Relaxed structures: BaSrZr2O6

In BaSrZr2O6, every Sr atom was replaced by Ca, Sn or Pb. Each began in the structure of BaSrZr2O6, and the atoms and the lattice relaxed within its symmetry.

BaCaZr2O6 (Pmm2), unstable to distortion according to a learned potential, relaxed in PBEsol (Quantum ESPRESSO):
{"group": "Pmm2", "cell": {"a": 4.131, "b": 8.242, "c": 4.209}, "sites": [["Ba", "1b", 0, 0.5, 0.0115], ["Ca", "1a", 0, 0, 0.1378], ["O", "1c", 0.5, 0, 0.4248], ["O", "1d", 0.5, 0.5, 0.4789], ["O", "2g", 0, 0.2368, 0.4589], ["O", "2h", 0.5, 0.2524, 0.9848], ["Zr", "2h", 0.5, 0.2469, 0.5096]]}

BaCaZr2O6 (Pmm2), held on the lattice of BaSrZr2O6, relaxed in PBEsol (Quantum ESPRESSO):
{"group": "Pmm2", "cell": {"a": 4.152, "b": 8.296, "c": 4.172}, "sites": [["Ba", "1b", 0, 0.5, 0.0073], ["Ca", "1a", 0, 0, 0.1392], ["O", "1c", 0.5, 0, 0.4265], ["O", "1d", 0.5, 0.5, 0.4807], ["O", "2g", 0, 0.2359, 0.4616], ["O", "2h", 0.5, 0.2542, 0.9857], ["Zr", "2h", 0.5, 0.2471, 0.5058]]}
